Computed properties of Rh6FeIr (P-6m2)

This crystal was modelled from Rh3Co (P63/mmc) by replacing Co by Ir, then making a 1 + 1 superlattice of Ir and Fe (0001) planes.

How was it computed?
The geometry is from PBEsol (VASP, 450 eV cutoff) under symmetry constraints. Single-point runs followed with r2SCAN+SOC (VASP). Values from the machine-learned potential MACE-MPA-0 follow a separate relaxation.

Computing times, on virtual CPUs of a shared Intel Xeon server
Method | k-points | One run
PBEsol (VASP) | 9×8×8 | not given
r2SCAN+SOC (VASP) | 9×8×8 | not given
r2SCAN (VASP) | 9×8×8 | not given
TM (VASP) | 9×8×8 | not given
MACE-MPA-0 | n/a | under 1 s on 1 CPU
PBEsol+DMFT (w2dynamics) | 8×8×8 | 15 min on 8 CPUs
One run is the wall time to compute the 8-atom cell from scratch, at fixed geometry with those k-points, plus any analysis of its bands, orbitals and charges, which differs between methods. DMFT's k-points and times are for primitive cells, which can have fewer atoms, and one run covers its bands and all the iterations of its loop.

The density of states is a broadened average over interpolated bands, and can be 20% or more from the value at the Fermi level itself. The spins were started parallel, and another order may lie lower.

Where are the atoms?
The crystal is hexagonal (P-6m2). Its primitive cell in JSON:
{"lattice_angstrom": [[0.0, 0.0, 4.3051], [5.3673, 0.0, 0.0], [2.6836, 4.6482, 0.0]], "species": ["Fe", "Ir", "Rh", "Rh", "Rh", "Rh", "Rh", "Rh"], "fractional": [[0.75, 0.3333, 0.3333], [0.25, 0.6667, 0.6667], [0.75, 0.8327, 0.3347], [0.25, 0.167, 0.6661], [0.25, 0.6661, 0.167], [0.75, 0.3347, 0.8327], [0.75, 0.8327, 0.8327], [0.25, 0.167, 0.167]]}

What does the calculation predict?
Property | PBEsol | r2SCAN+SOC | MACE-MPA-0
Formation energy (eV/atom) | −0.016 | n/a | −0.020
Spin moment per atom (μB) | 0.51 | 0.62 | n/a
Volume per atom (Å³) | 13.43 | n/a | 13.99
Bulk modulus (GPa) | n/a | n/a | 261
Density of states within 0.4 eV of E_F (states/eV per atom) | 1.25 | 1.04 | n/a

It has no band gap in PBEsol, and the states at the Fermi level are mainly Rh d. Dynamical mean-field theory (PBEsol+DMFT in w2dynamics; U = 6.6 eV and J = 0.82 eV on Fe d; U = 4.5 eV and J = 0.67 eV on Rh d) describes the paramagnet at 600 K. Such results depend on U and J. The paramagnet is a metal whose carriers scatter off the localised d electrons of Fe, so no mass enhancement is given. It has unscreened d moments of up to 2.7 μB.

What is known of its stability?
At 0 K, MACE-MPA-0 finds no imaginary vibration in a supercell of 64 atoms.